Relaxed structures: Ca2LaTaO6

One point defect at a time was put into Ca2LaTaO6: O vacancy; La-on-Ca antisite. The perfect cell has 30 atoms. Its lattice was held, and the atoms relaxed.

A neutral O vacancy in Ca2LaTaO6 (R-3), 30-atom cell, relaxed in HSE06:
29
Lattice="-5.9149 0 0 2.9574 -5.1224 0 0 0 14.2827" pbc="T T T"
La -5.911 -0.003 0.023
Ca 0.009 -3.417 0.801
O -2.256 -3.154 1.151
O -4.543 -1.593 1.181
O -2.047 -0.393 1.17
Ta -2.932 -1.726 2.4
O -1.318 -1.879 3.535
O -3.83 -3.061 3.564
O -3.615 -0.278 3.556
Ca -5.879 -0.045 3.977
La 0.041 -3.457 4.788
Ca -2.942 -1.786 5.592
O 1.389 -5.069 5.909
O -1.999 -3.841 5.939
O 0.712 -1.437 5.89
Ta 0.003 -0.026 7.118
O -0.942 -1.218 8.358
O -4.399 -0.08 8.386
Ca -0.098 -3.36 8.753
La -2.989 -1.642 9.572
Ca 2.943 -5.103 10.35
O 0.674 -4.809 10.668
O -1.626 -3.239 10.705
O 0.89 -2.082 10.681
Ta -0.014 -3.397 11.914
O -0.918 -4.74 13.06
O 1.588 -3.539 13.079
O -0.692 -1.952 13.086
Ca -2.959 -1.711 13.545

A neutral O vacancy in Ca2LaTaO6 (R-3), 30-atom cell, relaxed in PBEsol:
29
Lattice="-5.8955 0 0 2.9477 -5.1056 0 0 0 14.1951" pbc="T T T"
La -5.891 -0.005 0.023
Ca 0.01 -3.406 0.799
O -2.239 -3.146 1.132
O -4.531 -1.595 1.17
O -2.041 -0.383 1.152
Ta -2.914 -1.719 2.385
O -1.293 -1.875 3.516
O -3.598 -0.27 3.543
O -3.805 -3.058 3.559
Ca -5.849 -0.046 3.943
La 0.056 -3.449 4.772
Ca -2.916 -1.787 5.544
O 1.392 -5.074 5.846
O 0.738 -1.417 5.848
O -1.972 -3.814 5.912
Ta 0.007 -0.038 7.067
O -0.955 -1.21 8.314
O -4.408 -0.058 8.372
Ca -0.121 -3.338 8.704
La -2.994 -1.632 9.512
Ca 2.919 -5.087 10.296
O 0.664 -4.794 10.583
O -1.644 -3.224 10.639
O 0.87 -2.074 10.594
Ta -0.023 -3.39 11.842
O -0.919 -4.741 12.986
O 1.587 -3.528 13.002
O -0.698 -1.945 13.02
Ca -2.95 -1.71 13.459

A neutral O vacancy in Ca2LaTaO6 (R-3), 30-atom cell, relaxed in r2SCAN:
29
Lattice="-5.9263 0 0 2.9631 -5.1323 0 0 0 14.2585" pbc="T T T"
La -5.922 -0.005 0.025
Ca 0.009 -3.425 0.809
O -2.254 -3.158 1.143
O -4.551 -1.605 1.178
O -2.058 -0.391 1.162
Ta -2.935 -1.729 2.393
O -1.314 -1.879 3.527
O -3.829 -3.068 3.563
O -3.622 -0.278 3.551
Ca -5.886 -0.044 3.963
La 0.046 -3.462 4.789
Ca -2.942 -1.787 5.571
O 1.396 -5.092 5.889
O -2.004 -3.837 5.934
O 0.729 -1.429 5.877
Ta 0.002 -0.025 7.107
O -0.942 -1.222 8.349
O -4.418 -0.064 8.387
Ca -0.104 -3.362 8.74
La -3 -1.645 9.553
Ca 2.945 -5.116 10.348
O 0.675 -4.815 10.641
O -1.637 -3.249 10.69
O 0.88 -2.087 10.656
Ta -0.018 -3.407 11.895
O -0.918 -4.76 13.037
O 1.591 -3.546 13.058
O -0.698 -1.961 13.069
Ca -2.965 -1.719 13.511

A neutral O vacancy in Ca2LaTaO6 (R-3), 30-atom cell, relaxed in r2SCAN+D3(BJ)-ATM:
29
Lattice="-5.9155 0 0 2.9577 -5.123 0 0 0 14.214" pbc="T T T"
La -5.911 -0.005 0.024
Ca 0.009 -3.419 0.807
O -2.248 -3.151 1.141
O -4.546 -1.604 1.174
O -2.056 -0.388 1.159
Ta -2.933 -1.724 2.385
O -1.313 -1.87 3.52
O -3.621 -0.275 3.542
O -3.825 -3.064 3.553
Ca -5.879 -0.041 3.948
La 0.042 -3.451 4.771
Ca -2.94 -1.778 5.56
O 1.388 -5.077 5.876
O -2.005 -3.824 5.919
O 0.725 -1.427 5.86
Ta 0 -0.019 7.089
O -0.936 -1.225 8.325
O -4.401 -0.066 8.358
Ca -0.095 -3.359 8.703
La -2.991 -1.648 9.52
Ca 2.942 -5.11 10.321
O 0.679 -4.811 10.607
O 0.88 -2.086 10.62
O -1.634 -3.249 10.657
Ta -0.017 -3.404 11.855
O -0.916 -4.756 12.997
O 1.592 -3.54 13.017
O -0.697 -1.956 13.027
Ca -2.959 -1.716 13.461

A neutral La-on-Ca antisite in Ca2LaTaO6 (R-3), 30-atom cell, spin-polarized, relaxed in HSE06:
30
Lattice="-5.9149 0 0 2.9574 -5.1224 0 0 0 14.2827" pbc="T T T"
Ca 0 -3.415 0.871
O -2.356 -3.37 1.317
O -4.698 -1.397 1.317
O -1.818 -0.355 1.317
Ta -2.957 -1.707 2.363
La 0 0 3.293
O -3.98 -3.019 3.567
O -1.31 -1.937 3.567
O -3.582 -0.166 3.567
La 0 -3.415 4.926
Ca -2.957 -1.707 5.411
O 1.343 -5.062 5.971
O -2.098 -3.755 5.971
O 0.755 -1.428 5.971
Ta 0 0 7.076
O -3.659 -3.684 8.352
O -0.895 -1.327 8.352
O -4.318 -0.112 8.352
Ca 0 -3.415 8.79
La -2.957 -1.707 9.509
Ca 0 0 10.163
O 0.725 -4.849 10.753
O -1.604 -3.326 10.753
O 0.879 -2.07 10.753
Ta 0 -3.415 11.917
O -0.793 -4.775 13.168
O 1.574 -3.422 13.168
O -0.781 -2.049 13.168
Ca -2.957 -1.707 13.687
La 0 0 13.995

A neutral La-on-Ca antisite in Ca2LaTaO6 (R-3), 30-atom cell, spin-polarized, relaxed in PBEsol:
30
Lattice="-5.8955 0 0 2.9477 -5.1056 0 0 0 14.1951" pbc="T T T"
Ca 0 -3.404 0.838
O -2.316 -3.259 1.268
O -4.613 -1.471 1.268
O -1.915 -0.376 1.268
Ta -2.948 -1.702 2.346
O -3.957 -2.972 3.574
O -1.343 -1.941 3.574
O -3.543 -0.192 3.574
La 0 0 3.624
La 0 -3.404 4.922
Ca -2.948 -1.702 5.442
O 1.38 -5.06 5.832
O -2.124 -3.771 5.832
O 0.744 -1.381 5.832
Ta 0 0 7.068
O -3.664 -3.657 8.259
O -0.897 -1.345 8.259
O -4.283 -0.104 8.259
Ca 0 -3.404 8.789
La -2.948 -1.702 9.47
Ca 0 0 10.158
O 0.714 -4.85 10.656
O -1.61 -3.299 10.656
O 0.896 -2.062 10.656
Ta 0 -3.404 11.858
O -0.833 -4.755 13.071
O 1.587 -3.449 13.071
O -0.754 -2.007 13.071
Ca -2.948 -1.702 13.484
La 0 0 14.045

A neutral La-on-Ca antisite in Ca2LaTaO6 (R-3), 30-atom cell, spin-polarized, relaxed in r2SCAN:
30
Lattice="-5.9263 0 0 2.9631 -5.1323 0 0 0 14.2585" pbc="T T T"
Ca 0 -3.422 0.905
O -2.355 -3.367 1.311
O -4.701 -1.409 1.311
O -1.833 -0.356 1.311
Ta -2.963 -1.711 2.352
La 0 0 3.345
O -3.999 -3.013 3.556
O -1.318 -1.957 3.556
O -3.573 -0.163 3.556
La 0 -3.422 4.937
Ca -2.963 -1.711 5.4
O 1.359 -5.09 5.93
O -2.124 -3.764 5.93
O 0.766 -1.41 5.93
Ta 0 0 7.063
O -3.675 -3.691 8.325
O -0.893 -1.337 8.325
O -4.322 -0.105 8.325
Ca 0 -3.422 8.791
La -2.963 -1.711 9.502
Ca 0 0 10.155
O 0.732 -4.855 10.729
O -1.608 -3.338 10.729
O 0.876 -2.071 10.729
Ta 0 -3.422 11.912
O -0.787 -4.786 13.149
O 1.575 -3.421 13.149
O -0.789 -2.058 13.149
Ca -2.963 -1.711 13.663
La 0 0 13.981

A neutral La-on-Ca antisite in Ca2LaTaO6 (R-3), 30-atom cell, spin-polarized, relaxed in r2SCAN+D3(BJ)-ATM:
30
Lattice="-5.9155 0 0 2.9577 -5.123 0 0 0 14.214" pbc="T T T"
Ca 0 -3.415 0.921
O -2.351 -3.364 1.307
O -4.695 -1.405 1.307
O -1.827 -0.354 1.307
Ta -2.958 -1.708 2.342
La 0 0 3.339
O -3.999 -3.006 3.541
O -1.312 -1.96 3.541
O -3.562 -0.157 3.541
La 0 -3.415 4.929
Ca -2.958 -1.708 5.381
O 1.357 -5.087 5.905
O -2.126 -3.755 5.905
O 0.769 -1.404 5.905
Ta 0 0 7.04
O -3.671 -3.683 8.297
O -0.89 -1.338 8.297
O -4.312 -0.102 8.297
Ca 0 -3.415 8.765
La -2.958 -1.708 9.474
Ca 0 0 10.127
O 0.733 -4.849 10.696
O -1.608 -3.333 10.696
O 0.875 -2.064 10.696
Ta 0 -3.415 11.88
O -0.783 -4.78 13.11
O 1.573 -3.411 13.11
O -0.79 -2.055 13.11
Ca -2.958 -1.708 13.617
La 0 0 13.934
